Relaxed structures: BaHfN2

In BaHfN2, every Hf atom was replaced by Ti or Zr. Each began in the structure of BaHfN2, and the atoms and the lattice relaxed within its symmetry.

BaHfN2 (P4/nmm), relaxed in r2SCAN (our DFT code):
{"group": "P4/nmm", "origin": 2, "cell": {"a": 4.133, "c": 8.391}, "sites": [["Ba", "2c", 0.25, 0.25, 0.6514], ["Hf", "2c", 0.25, 0.25, 0.0855], ["N", "2a", 0.25, 0.75, 0], ["N", "2c", 0.25, 0.25, 0.3211]]}

BaHfN2 (P4/nmm), relaxed in WC (GPAW):
{"group": "P4/nmm", "origin": 2, "cell": {"a": 4.117, "c": 8.345}, "sites": [["Ba", "2c", 0.25, 0.25, 0.6517], ["Hf", "2c", 0.25, 0.25, 0.0854], ["N", "2a", 0.25, 0.75, 0], ["N", "2c", 0.25, 0.25, 0.3234]]}

BaHfN2 (P4/nmm), relaxed in SCAN (GPAW):
{"group": "P4/nmm", "origin": 2, "cell": {"a": 4.127, "c": 8.385}, "sites": [["Ba", "2c", 0.25, 0.25, 0.6524], ["Hf", "2c", 0.25, 0.25, 0.0849], ["N", "2a", 0.25, 0.75, 0], ["N", "2c", 0.25, 0.25, 0.3202]]}

BaTiN2 (P4/nmm), relaxed in WC (GPAW):
{"group": "P4/nmm", "origin": 2, "cell": {"a": 3.969, "c": 7.959}, "sites": [["Ba", "2c", 0.25, 0.25, 0.6687], ["N", "2a", 0.25, 0.75, 0], ["N", "2c", 0.25, 0.25, 0.307], ["Ti", "2c", 0.25, 0.25, 0.0788]]}

BaTiN2 (P4/nmm), relaxed in SCAN (GPAW):
{"group": "P4/nmm", "origin": 2, "cell": {"a": 3.992, "c": 8.033}, "sites": [["Ba", "2c", 0.25, 0.25, 0.6688], ["N", "2a", 0.25, 0.75, 0], ["N", "2c", 0.25, 0.25, 0.3051], ["Ti", "2c", 0.25, 0.25, 0.0794]]}

BaZrN2 (P4/nmm), relaxed in r2SCAN (our DFT code):
{"group": "P4/nmm", "origin": 2, "cell": {"a": 4.17, "c": 8.403}, "sites": [["Ba", "2c", 0.25, 0.25, 0.652], ["N", "2a", 0.25, 0.75, 0], ["N", "2c", 0.25, 0.25, 0.3246], ["Zr", "2c", 0.25, 0.25, 0.0876]]}

BaZrN2 (P4/nmm), relaxed in WC (GPAW):
{"group": "P4/nmm", "origin": 2, "cell": {"a": 4.138, "c": 8.331}, "sites": [["Ba", "2c", 0.25, 0.25, 0.6529], ["N", "2a", 0.25, 0.75, 0], ["N", "2c", 0.25, 0.25, 0.3247], ["Zr", "2c", 0.25, 0.25, 0.0869]]}

BaZrN2 (P4/nmm), relaxed in SCAN (GPAW):
{"group": "P4/nmm", "origin": 2, "cell": {"a": 4.163, "c": 8.407}, "sites": [["Ba", "2c", 0.25, 0.25, 0.6526], ["N", "2a", 0.25, 0.75, 0], ["N", "2c", 0.25, 0.25, 0.3225], ["Zr", "2c", 0.25, 0.25, 0.0869]]}

BaTiN2 (P4/nmm), held on the lattice of BaHfN2, relaxed in r2SCAN (our DFT code):
{"group": "P4/nmm", "origin": 2, "cell": {"a": 4.132, "c": 8.395}, "sites": [["Ba", "2c", 0.25, 0.25, 0.6818], ["N", "2a", 0.25, 0.75, 0], ["N", "2c", 0.25, 0.25, 0.2926], ["Ti", "2c", 0.25, 0.25, 0.0769]]}

BaTiN2 (P4/nmm), held on the lattice of BaHfN2, relaxed in PBEsol (our DFT code):
{"group": "P4/nmm", "origin": 2, "cell": {"a": 4.106, "c": 8.305}, "sites": [["Ba", "2c", 0.25, 0.25, 0.6813], ["N", "2a", 0.25, 0.75, 0], ["N", "2c", 0.25, 0.25, 0.2943], ["Ti", "2c", 0.25, 0.25, 0.0762]]}

BaTiN2 (P4/nmm), held on the lattice of BaHfN2, relaxed in WC (GPAW):
{"group": "P4/nmm", "origin": 2, "cell": {"a": 4.117, "c": 8.345}, "sites": [["Ba", "2c", 0.25, 0.25, 0.6808], ["N", "2a", 0.25, 0.75, 0], ["N", "2c", 0.25, 0.25, 0.2941], ["Ti", "2c", 0.25, 0.25, 0.0763]]}

BaTiN2 (P4/nmm), held on the lattice of BaHfN2, relaxed in SCAN (GPAW):
{"group": "P4/nmm", "origin": 2, "cell": {"a": 4.126, "c": 8.385}, "sites": [["Ba", "2c", 0.25, 0.25, 0.6798], ["N", "2a", 0.25, 0.75, 0], ["N", "2c", 0.25, 0.25, 0.2939], ["Ti", "2c", 0.25, 0.25, 0.0773]]}
